Monoclinic CdHgZn2Te4 from first principles

CdHgZn2Te4 was built from HgZnSe2 (Pmn21) by replacing 50% of the Hg by Cd in an ordered pattern, then replacing Se by Te.

How was it computed?
PBEsol: plane-wave DFT (VASP), gave the structure
G0W0@PBEsol: many-body GW (VASP), at the PBEsol geometry

Computing times, on virtual CPUs of a shared Intel Xeon server
Method | k-points | One run
PBEsol (VASP) | 7×3×5 | not given
r2SCAN (GPAW) | 7×3×5 | 6.3 min on 8 CPUs
LMBJ (VASP) | 7×3×5 | not given
CAM-B3LYP (VASP) | 4×2×3 | not given
HSE06 (VASP) | 4×2×3 | not given
G0W0@PBEsol (VASP) | 4×2×3 | not given
evGW@r2SCAN (VASP) | 3×2×2 | not given
One run is the wall time to compute the 8-atom cell from scratch, at fixed geometry with those k-points, plus any analysis of its bands, orbitals and charges, which differs between methods. Semilocal runs correct the energies, forces and stresses of HSE06 (VASP) for a coarse k-mesh, and a single run's time leaves them out.

The G0W0@PBEsol gap is rough, as its basis and k-mesh aren't fully converged. Spin-orbit coupling is left out of the properties listed below, though the crystal holds Hg and Te.

Where are the atoms?
data_CdHgZn2Te4
_symmetry_space_group_name_H-M 'Pm'
_symmetry_Int_Tables_number 6
_cell_length_a 6.278
_cell_length_b 4.433
_cell_length_c 8.904
_cell_angle_alpha 90
_cell_angle_beta 90.03
_cell_angle_gamma 90
loop_
_atom_site_label
_atom_site_fract_x
_atom_site_fract_y
_atom_site_fract_z
Zn1 0.0013 0 0.3829
Zn2 0.5022 0.5 0.6169
Te1 0.735 0 0.6117
Te2 0.2342 0.5 0.3887
Te3 0.7739 0 0.1357
Te4 0.2721 0.5 0.8634
Cd1 0.0018 0 0.865
Hg1 0.5007 0.5 0.1357

What does the calculation predict?
Band gap (eV): PBEsol gives 0.42, G0W0@PBEsol gives 1.19
Formation energy (eV/atom): PBEsol gives −0.321
Volume per atom (Å³): PBEsol gives 30.98
Bulk modulus (GPa): PBEsol gives 46

In PBEsol the gap is direct; the valence edge is mainly Te p; the conduction edge is mainly Te s and Zn s. evGW@r2SCAN tends to overestimate gaps. The self-consistent evGW@r2SCAN in the program VASP gives a band gap of 1.64 eV. CAM-B3LYP typically makes a semiconductor's gap 2.5 eV too wide. The hybrid CAM-B3LYP in the program VASP disagrees on the band gap, giving 3.73 eV. The hybrid HSE06 in the program VASP disagrees on the formation energy, giving −0.516 eV/atom.

What is known of its stability?
At 0 K, PBEsol finds no imaginary vibration at the zone centre.